Relaxed structures: ZrTa2Pt2Se10

One point defect at a time was put into ZrTa2Pt2Se10: Se vacancy (site 5 of 5); Pt vacancy. The perfect cell has 45 atoms. Its lattice was held, and the atoms relaxed.

ZrTa2Pt2Se10 (P-3m1), relaxed in r2SCAN+D3(BJ):
{"group": "P-3m1", "cell": {"a": 3.636, "c": 29.75}, "sites": [["Pt", "2c", 0, 0, 0.3008], ["Se", "2d", "1/3", "2/3", 0.1559], ["Se", "2d", "1/3", "2/3", 0.3461], ["Se", "2d", "1/3", "2/3", 0.555], ["Se", "2d", "1/3", "2/3", 0.7445], ["Se", "2d", "1/3", "2/3", 0.9494], ["Ta", "2c", 0, 0, 0.1033], ["Zr", "1b", 0, 0, 0.5]]}

ZrTa2Pt2Se10 (P-3m1), relaxed in rVV10:
{"group": "P-3m1", "cell": {"a": 3.7, "c": 29.726}, "sites": [["Pt", "2c", 0, 0, 0.3009], ["Se", "2d", "1/3", "2/3", 0.1569], ["Se", "2d", "1/3", "2/3", 0.3473], ["Se", "2d", "1/3", "2/3", 0.5558], ["Se", "2d", "1/3", "2/3", 0.7456], ["Se", "2d", "1/3", "2/3", 0.9502], ["Ta", "2c", 0, 0, 0.1034], ["Zr", "1b", 0, 0, 0.5]]}

A neutral Se vacancy (site 5 of 5) in ZrTa2Pt2Se10 (P-3m1), 45-atom cell, relaxed in r2SCAN+D3(BJ):
{"group": "P31m", "cell": {"a": 6.298, "c": 29.75}, "sites": [["Pt", "3c", 0, 0.3264, 0.3005], ["Pt", "3c", 0, "1/3", 0.6984], ["Se", "1a", 0, 0, 0.1587], ["Se", "1a", 0, 0, 0.5528], ["Se", "1a", 0, 0, 0.7437], ["Se", "1a", 0, 0, 0.9501], ["Se", "2b", "1/3", "2/3", 0.1575], ["Se", "2b", "1/3", "2/3", 0.3458], ["Se", "2b", "1/3", "2/3", 0.5527], ["Se", "2b", "1/3", "2/3", 0.7437], ["Se", "2b", "1/3", "2/3", 0.95], ["Se", "3c", 0, 0.6655, 0.0525], ["Se", "3c", 0, 0.6666, 0.8447], ["Se", "3c", 0, 0.6666, 0.6531], ["Se", "3c", 0, 0.6674, 0.4428], ["Se", "3c", 0, 0.6709, 0.2571], ["Ta", "3c", 0, 0.3296, 0.1052], ["Ta", "3c", 0, 0.3332, 0.8973], ["Zr", "3c", 0, 0.3335, 0.4977]]}

A neutral Se vacancy (site 5 of 5) in ZrTa2Pt2Se10 (P-3m1), 45-atom cell, relaxed in rVV10:
{"group": "P31m", "cell": {"a": 6.409, "c": 29.726}, "sites": [["Pt", "3c", 0, 0.3257, 0.6992], ["Pt", "3c", 0, 0.3333, 0.3018], ["Se", "1a", 0, 0, 0.0488], ["Se", "1a", 0, 0, 0.2553], ["Se", "1a", 0, 0, 0.4465], ["Se", "1a", 0, 0, 0.8373], ["Se", "2b", "1/3", "2/3", 0.049], ["Se", "2b", "1/3", "2/3", 0.2553], ["Se", "2b", "1/3", "2/3", 0.4466], ["Se", "2b", "1/3", "2/3", 0.653], ["Se", "2b", "1/3", "2/3", 0.8428], ["Se", "3c", 0, 0.6599, 0.9482], ["Se", "3c", 0, 0.6667, 0.3483], ["Se", "3c", 0, 0.6668, 0.1562], ["Se", "3c", 0, 0.6673, 0.5581], ["Se", "3c", 0, 0.6721, 0.744], ["Ta", "3c", 0, 0.3124, 0.8947], ["Ta", "3c", 0, 0.3335, 0.1026], ["Zr", "3c", 0, 0.3335, 0.5023]]}

A neutral Pt vacancy in ZrTa2Pt2Se10 (P-3m1), 45-atom cell, relaxed in r2SCAN+D3(BJ):
44
Lattice="0 6.2985 0 -5.4546 3.1492 0 0 0 29.7504" pbc="T T T"
Se -3.635 3.888 1.532
Se -0.006 3.908 1.549
Se -1.832 7.037 1.532
Ta -1.811 2.818 3.097
Ta -3.656 5.968 3.097
Ta -0.006 6.031 3.112
Se -0.006 1.803 4.674
Se -1.828 4.94 4.668
Se -3.639 8.09 4.668
Se -0.006 3.827 7.335
Se -3.879 3.889 7.979
Se -1.588 7.038 7.979
Pt -1.714 3.125 8.938
Pt -3.753 6.274 8.938
Se -3.876 2.365 9.907
Se -1.591 5.515 9.907
Se -0.006 2.448 10.548
Se -1.828 1.352 13.215
Se -3.639 4.501 13.215
Se -0.006 4.499 13.243
Zr -0.006 0.305 14.856
Zr -1.82 3.458 14.867
Zr -3.647 6.607 14.867
Se -3.64 2.4 16.496
Se -0.006 2.39 16.497
Se -1.827 5.549 16.496
Se -1.824 1.171 19.452
Se -3.643 4.321 19.452
Se -0.006 4.321 19.451
Pt -0.006 0.119 20.798
Pt -1.824 3.268 20.798
Pt -3.643 6.417 20.798
Se -3.642 2.216 22.144
Se -0.006 2.216 22.144
Se -1.825 5.365 22.144
Se -3.643 4.119 25.126
Se -0.006 4.118 25.126
Se -1.824 7.268 25.126
Ta -1.826 3.066 26.69
Ta -3.641 6.216 26.69
Ta -0.006 6.213 26.69
Se -0.006 2.012 28.257
Se -1.824 5.161 28.258
Se -3.643 8.31 28.258

A neutral Pt vacancy in ZrTa2Pt2Se10 (P-3m1), 45-atom cell, relaxed in rVV10:
44
Lattice="0 6.4092 0 -5.5505 3.2046 0 0 0 29.7262" pbc="T T T"
Se -3.695 3.974 1.505
Se -0.006 4.006 1.534
Se -1.868 7.179 1.505
Ta -1.836 2.875 3.097
Ta -3.727 6.08 3.097
Ta -0.006 6.185 3.12
Se -0.006 1.869 4.717
Se -1.861 5.051 4.691
Se -3.703 8.256 4.691
Se -0.006 3.928 7.314
Se -3.949 3.949 7.936
Se -1.614 7.154 7.936
Pt -1.748 3.169 8.933
Pt -3.816 6.374 8.933
Se -3.944 2.395 9.943
Se -1.619 5.6 9.943
Se -0.006 2.449 10.564
Se -1.861 1.361 13.175
Se -3.702 4.565 13.175
Se -0.006 4.563 13.203
Zr -0.006 0.298 14.837
Zr -1.851 3.507 14.851
Zr -3.712 6.711 14.851
Se -3.704 2.428 16.5
Se -0.006 2.416 16.502
Se -1.859 5.632 16.5
Se -1.856 1.188 19.396
Se -3.707 4.392 19.396
Se -0.006 4.392 19.395
Pt -0.006 0.116 20.777
Pt -1.856 3.321 20.777
Pt -3.707 6.526 20.777
Se -3.706 2.25 22.159
Se -0.006 2.25 22.158
Se -1.857 5.454 22.159
Se -3.706 4.194 25.078
Se -0.006 4.195 25.078
Se -1.857 7.399 25.078
Ta -1.853 3.12 26.669
Ta -3.71 6.325 26.669
Ta -0.006 6.332 26.669
Se -0.006 2.05 28.268
Se -1.856 5.254 28.261
Se -3.707 8.458 28.261
